Relaxed structures: Y6Cu2Sn2SeS13

A second Se atom was put on S sites at different distances from the first, in Se-doped Y3CuSnS7. All runs used one cell of 24 atoms, in which the atoms and the lattice relaxed.

Y6Cu2Sn2SeS13 (P3), relaxed in HSE06:
{"group": "P3", "cell": {"a": 9.772, "c": 6.267}, "sites": [["Cu", "1b", "1/3", "2/3", 0.3836], ["Cu", "1b", "1/3", "2/3", 0.8725], ["S", "1c", "2/3", "1/3", 0.6865], ["S", "3d", 0.0718, 0.5195, 0.9149], ["S", "3d", 0.1872, 0.7821, 0.4166], ["S", "3d", 0.2504, 0.1036, 0.7512], ["S", "3d", 0.419, 0.2325, 0.2476], ["Se", "1a", 0, 0, 0.1841], ["Sn", "1a", 0, 0, 0.5784], ["Sn", "1c", "2/3", "1/3", 0.0665], ["Y", "3d", 0.1259, 0.8139, 0.9975], ["Y", "3d", 0.4831, 0.0274, 0.4991]]}

Y6Cu2Sn2SeS13 (P3), relaxed in PBEsol:
{"group": "P3", "cell": {"a": 9.714, "c": 6.099}, "sites": [["Cu", "1b", "1/3", "2/3", 0.4025], ["Cu", "1b", "1/3", "2/3", 0.8909], ["S", "1c", "2/3", "1/3", 0.6712], ["S", "3d", 0.0726, 0.515, 0.9248], ["S", "3d", 0.1827, 0.7769, 0.4263], ["S", "3d", 0.2543, 0.1021, 0.7479], ["S", "3d", 0.4151, 0.2338, 0.2442], ["Se", "1a", 0, 0, 0.1698], ["Sn", "1a", 0, 0, 0.5738], ["Sn", "1c", "2/3", "1/3", 0.0611], ["Y", "3d", 0.1211, 0.8078, 0.9913], ["Y", "3d", 0.4777, 0.0259, 0.4932]]}

Y6Cu2Sn2SeS13 (P3), relaxed in r2SCAN:
{"group": "P3", "cell": {"a": 9.786, "c": 6.292}, "sites": [["Cu", "1b", "1/3", "2/3", 0.3905], ["Cu", "1b", "1/3", "2/3", 0.8772], ["S", "1c", "2/3", "1/3", 0.6865], ["S", "3d", 0.0739, 0.5209, 0.914], ["S", "3d", 0.1886, 0.7815, 0.4157], ["S", "3d", 0.2511, 0.1047, 0.75], ["S", "3d", 0.4183, 0.2315, 0.2467], ["Se", "1a", 0, 0, 0.1845], ["Sn", "1a", 0, 0, 0.5782], ["Sn", "1c", "2/3", "1/3", 0.0662], ["Y", "3d", 0.1264, 0.8144, 0.9975], ["Y", "3d", 0.4837, 0.0273, 0.4991]]}

Y3CuSnSeS6 (P1), close pair, relaxed in HSE06:
24
Lattice="-0.0115 -0.0013 -6.3075 4.8592 -8.4992 0.0072 -4.8902 -8.517 -0.0109" pbc="T T T"
Y -0.349 -14.004 -6.288
Y 2.366 -10.169 -6.293
Sn -0.001 -5.688 -5.884
Se -0.038 -11.343 -5.158
S -0.199 -7.794 -4.754
S 1.917 -4.81 -4.743
S -1.701 -4.474 -4.721
Cu -4.892 -8.524 -3.914
S -0.16 -14.809 -3.685
S 3.006 -9.728 -3.683
S -2.917 -9.529 -3.703
Y 2.088 -7.211 -3.161
Y -2.367 -6.779 -3.163
Y 0.26 -3.083 -3.136
Sn -0.064 -11.306 -2.679
S 0.005 -5.682 -1.965
Se 1.781 -12.592 -1.577
S -1.977 -12.228 -1.576
S 0.142 -9.19 -1.581
Cu -0.037 -17.005 -0.826
S 2.862 -7.503 -0.552
S -3.054 -7.281 -0.547
S 0.117 -2.206 -0.54
Y -2.184 -9.789 -0.026

Y3CuSnSeS6 (P1), close pair, relaxed in PBEsol:
24
Lattice="-0.0061 -0.0062 -6.1632 4.8229 -8.4357 -0.0035 -4.854 -8.4536 -0.0132" pbc="T T T"
Sn 0 -5.646 -5.785
Se -0.033 -11.268 -5.122
S -0.225 -7.774 -4.674
S 1.941 -4.781 -4.65
S -1.707 -4.4 -4.638
Cu 0 -0.01 -3.717
S -0.193 -14.706 -3.564
S 3.01 -9.689 -3.557
S -2.877 -9.428 -3.577
Y 2.062 -7.199 -3.121
Y -2.374 -6.712 -3.131
Y 0.294 -3.051 -3.095
Sn -0.062 -11.219 -2.648
S 0.002 -5.641 -2.01
Se 1.788 -12.535 -1.566
S -2.002 -12.133 -1.56
S 0.176 -9.084 -1.567
Cu 4.816 -8.426 -0.717
S 2.825 -7.482 -0.498
S -3.054 -7.196 -0.493
S 0.158 -2.187 -0.481
Y -2.147 -9.672 -0.058
Y -0.371 -13.909 -0.023
Y 2.393 -10.133 -0.013

Y3CuSnSeS6 (P1), close pair, relaxed in r2SCAN:
24
Lattice="-0.0109 -0.0011 -6.3341 4.8656 -8.5093 0.007 -4.8979 -8.528 -0.0102" pbc="T T T"
Y -0.342 -14.021 -6.315
Y 2.364 -10.175 -6.318
Sn 0 -5.695 -5.91
Se -0.038 -11.357 -5.175
S -0.19 -7.81 -4.78
S 1.92 -4.806 -4.767
S -1.711 -4.485 -4.747
Cu -4.9 -8.535 -3.888
S -0.155 -14.845 -3.707
S 3.023 -9.727 -3.705
S -2.939 -9.537 -3.725
Y 2.097 -7.212 -3.174
Y -2.366 -6.797 -3.176
Y 0.252 -3.086 -3.149
Sn -0.067 -11.319 -2.691
S 0.005 -5.689 -1.973
Se 1.79 -12.6 -1.589
S -1.983 -12.254 -1.589
S 0.131 -9.195 -1.594
Cu 4.859 -8.499 -0.79
S 2.884 -7.516 -0.562
S -3.072 -7.304 -0.555
S 0.112 -2.192 -0.548
Y -2.191 -9.808 -0.024

Y3CuSnSeS6 (P1), middle pair, relaxed in HSE06:
24
Lattice="0.0048 -0.0025 -6.2657 4.9136 -8.5031 -0.0072 -4.9074 -8.4995 0.0005" pbc="T T T"
Sn -0.006 -5.687 -5.867
Se -0.003 -11.347 -5.105
S -0.215 -7.795 -4.739
S 1.936 -4.862 -4.72
S -1.719 -4.474 -4.706
Cu 4.911 -8.509 -3.853
S -0.138 -14.788 -3.662
S 3.063 -9.748 -3.664
S -2.907 -9.474 -3.652
Y 0.304 -3.085 -3.229
Y 2.11 -7.242 -3.148
Y -2.399 -6.732 -3.147
Sn 0.013 -11.334 -2.633
S 0.005 -5.677 -1.986
S -1.929 -12.189 -1.551
S 0.216 -9.185 -1.592
S 1.744 -12.555 -1.542
Cu 0.014 -16.967 -0.78
S 2.914 -7.517 -0.547
S -3.058 -7.227 -0.533
Se 0.171 -2.29 -0.464
Y -0.288 -13.977 -0.027
Y 2.38 -10.207 -0.013
Y -2.086 -9.69 -0.002

Y3CuSnSeS6 (P1), middle pair, relaxed in PBEsol:
24
Lattice="0.007 -0.0047 -6.0743 4.8821 -8.4548 -0.0117 -4.8913 -8.4601 -0.0008" pbc="T T T"
Sn -0.01 -5.655 -5.726
Se -0.017 -11.293 -5.056
S -0.259 -7.775 -4.608
S 1.975 -4.856 -4.608
S -1.721 -4.387 -4.594
Cu 4.882 -8.462 -3.608
S -0.211 -14.721 -3.486
S 3.082 -9.742 -3.483
S -2.877 -9.37 -3.472
Y 0.373 -3.052 -3.175
Y 2.082 -7.261 -3.095
Y -2.438 -6.643 -3.089
Sn 0.005 -11.277 -2.595
S 0.002 -5.644 -2.03
S 0.253 -9.113 -1.568
S 1.729 -12.555 -1.531
S -1.982 -12.105 -1.544
Cu -0.004 -16.879 -0.629
S 2.869 -7.537 -0.461
S -3.09 -7.148 -0.443
Se 0.231 -2.276 -0.379
Y -0.376 -13.922 -0.08
Y 2.408 -10.224 -0.054
Y -2.066 -9.581 -0.058

Y3CuSnSeS6 (P1), middle pair, relaxed in r2SCAN:
24
Lattice="0.0049 -0.002 -6.2928 4.9171 -8.5151 -0.0067 -4.9129 -8.5126 0.0011" pbc="T T T"
Sn -0.006 -5.695 -5.893
Se -0.004 -11.364 -5.124
S -0.207 -7.812 -4.764
S 1.94 -4.86 -4.744
S -1.729 -4.483 -4.73
Cu 4.916 -8.52 -3.828
S -0.136 -14.827 -3.682
S 3.08 -9.749 -3.686
S -2.927 -9.484 -3.673
Y 2.116 -7.247 -3.161
Y -2.398 -6.748 -3.159
Y 0.298 -3.09 -3.239
Sn 0.011 -11.352 -2.647
S 0.004 -5.685 -1.992
S 1.753 -12.571 -1.556
S -1.935 -12.219 -1.565
S 0.207 -9.195 -1.606
Cu 0.011 -16.986 -0.756
S 2.932 -7.532 -0.555
S -3.074 -7.25 -0.54
Se 0.165 -2.274 -0.476
Y -0.285 -13.997 -0.025
Y 2.378 -10.216 -0.012
Y -2.092 -9.71 -0.002

Y3CuSnSeS6 (P63), far pair, relaxed in HSE06:
{"group": "P6_3", "cell": {"a": 9.818, "c": 6.307}, "sites": [["Cu", "2a", 0, 0, 0.3766], ["S", "6c", 0.0847, 0.5658, 0.2526], ["S", "6c", 0.1137, 0.2604, 0.9124], ["Se", "2b", "1/3", "2/3", 0.6864], ["Sn", "2b", "1/3", "2/3", 0.0796], ["Y", "6c", 0.1461, 0.3552, 0.4962]]}

Y3CuSnSeS6 (P63), far pair, relaxed in PBEsol:
{"group": "P6_3", "cell": {"a": 9.759, "c": 6.132}, "sites": [["Cu", "2a", 0, 0, 0.3956], ["S", "6c", 0.0808, 0.5679, 0.249], ["S", "6c", 0.1078, 0.2595, 0.9225], ["Se", "2b", "1/3", "2/3", 0.6715], ["Sn", "2b", "1/3", "2/3", 0.0746], ["Y", "6c", 0.1393, 0.3537, 0.49]]}

Y3CuSnSeS6 (P63), far pair, relaxed in r2SCAN:
{"group": "P6_3", "cell": {"a": 9.831, "c": 6.329}, "sites": [["Cu", "2a", 0, 0, 0.3824], ["S", "6c", 0.084, 0.5647, 0.2515], ["S", "6c", 0.1131, 0.2584, 0.9117], ["Se", "2b", "1/3", "2/3", 0.6865], ["Sn", "2b", "1/3", "2/3", 0.0792], ["Y", "6c", 0.1467, 0.3552, 0.4961]]}
